Relaxed structures: HfZnO3

One point defect at a time was put into HfZnO3: O interstitial; F interstitial. The perfect cell has 40 atoms. Its lattice was held, and the atoms relaxed.

HfZnO3 (R32), relaxed in PBEsol (VASP):
{"group": "R32", "cell": {"a": 5.246, "c": 14.489}, "sites": [["Hf", "6c", 0, 0, 0.3961], ["O", "9d", 0, 0.6855, 0], ["O", "9e", 0, 0.2924, 0.5], ["Zn", "6c", 0, 0, 0.1138]]}

A neutral O interstitial in HfZnO3 (R32), 40-atom cell, relaxed in PBEsol (VASP):
{"group": "C2", "cell": {"a": 11.402, "b": 10.492, "c": 7.747, "beta": 96.47}, "sites": [["Hf", "4c", 0.1034, 0.5037, 0.3921], ["Hf", "4c", 0.1035, 0.9986, 0.3954], ["Hf", "4c", 0.1429, 0.253, 0.108], ["Hf", "4c", 0.1502, 0.7513, 0.0994], ["O", "2a", 0, 0.1566, 0], ["O", "2b", 0, 0.3562, 0.5], ["O", "2b", 0, 0.8529, 0.5], ["O", "4c", 0.0214, 0.6641, 0.9123], ["O", "4c", 0.0719, 0.0722, 0.6461], ["O", "4c", 0.0734, 0.4222, 0.1568], ["O", "4c", 0.0764, 0.5759, 0.6385], ["O", "4c", 0.0825, 0.9223, 0.1549], ["O", "4c", 0.1691, 0.1718, 0.3443], ["O", "4c", 0.1762, 0.3195, 0.8512], ["O", "4c", 0.1773, 0.6722, 0.3402], ["O", "4c", 0.1852, 0.831, 0.8518], ["O", "4c", 0.2485, 0.105, 0.005], ["O", "4c", 0.2491, 0.4091, 0.4973], ["Zn", "4c", 0.1139, 0.0039, 0.8865], ["Zn", "4c", 0.1257, 0.4954, 0.8694], ["Zn", "4c", 0.1361, 0.2487, 0.6069], ["Zn", "4c", 0.1398, 0.7536, 0.6136]]}

A neutral F interstitial in HfZnO3 (R32), 40-atom cell, spin-polarized, relaxed in PBEsol (VASP):
41
Lattice="4.8297 -3.0287 5.2458 4.8297 -3.0287 -5.2458 4.8297 6.0574 0" pbc="T T T"
O 7.237 1.172 -4.387
O 9.514 2.931 -3.695
O 5.03 -0.1 -3.403
Zn 7.931 -1.474 -2.704
Hf 3.949 -1.565 -2.617
Zn 6.317 1.432 -2.566
Hf 10.475 1.498 -2.642
O 7.028 -3.132 -2.067
O 2.507 -0.36 -1.815
O 7.245 3.113 -1.816
O 12.055 0.247 -1.715
O 7.269 -0.075 -1.471
O 9.846 -1.447 -0.921
O 4.911 1.455 -0.941
O 4.849 -1.688 -0.81
O 9.637 1.548 -0.794
O 4.92 4.563 -0.745
F 8.629 -3.7 -0.455
Zn 6.45 -3.102 -0.077
Hf 10.581 -3.137 -0.043
Zn 1.661 -0.149 0.025
Zn 8.035 2.939 0.041
Hf 3.968 2.958 -0.031
Hf 5.718 -0.071 0.053
Hf 8.762 -0.09 0.062
Zn 12.512 -0.13 0.161
O 2.456 1.598 0.663
O 7.221 -1.43 0.809
O 7.23 1.235 0.838
O 7.221 4.419 1.138
O 11.975 1.463 1.171
O 9.507 2.978 1.704
O 9.731 -0.127 1.811
O 4.73 0.054 1.792
O 4.828 2.854 1.817
Hf 10.511 1.503 2.641
Zn 7.279 -1.559 2.741
Zn 6.439 1.596 2.652
Hf 3.871 -1.499 2.767
O 7.358 0.146 3.71
O 5.578 -1.724 3.875
